Relaxed structures: La2CuO4

Biaxial strain was applied to La2CuO4 in the (110) plane. Positive strain is tensile. The atoms and the rest of the lattice relaxed, so that the only stress is the imposed one.

La2CuO4 (I4/mmm), +1.2% biaxial strain in the (110) plane, relaxed in PBEsol (VASP):
{"group": "Fmmm", "cell": {"a": 5.251, "b": 5.379, "c": 13.206}, "sites": [["Cu", "4a", 0, 0, 0], ["La", "8i", 0, 0, 0.3614], ["O", "8e", 0.25, 0.25, 0], ["O", "8i", 0, 0, 0.1852]]}

La2CuO4 (I4/mmm), +2.4% biaxial strain in the (110) plane, relaxed in PBEsol (VASP):
{"group": "Fmmm", "cell": {"a": 5.192, "b": 5.443, "c": 13.362}, "sites": [["Cu", "4a", 0, 0, 0], ["La", "8i", 0, 0, 0.3612], ["O", "8e", 0.25, 0.25, 0], ["O", "8i", 0, 0, 0.1856]]}

La2CuO4 (I4/mmm), +3.6% biaxial strain in the (110) plane, relaxed in PBEsol (VASP):
{"group": "Fmmm", "cell": {"a": 5.135, "b": 5.506, "c": 13.519}, "sites": [["Cu", "4a", 0, 0, 0], ["La", "8i", 0, 0, 0.3611], ["O", "8e", 0.25, 0.25, 0], ["O", "8i", 0, 0, 0.186]]}

La2CuO4 (I4/mmm), +3.6% biaxial strain in the (110) plane, other dimensions held, relaxed in PBEsol (VASP):
{"group": "Fmmm", "cell": {"a": 5.315, "b": 5.506, "c": 13.519}, "sites": [["Cu", "4a", 0, 0, 0], ["La", "8i", 0, 0, 0.3609], ["O", "8e", 0.25, 0.25, 0], ["O", "8i", 0, 0, 0.187]]}
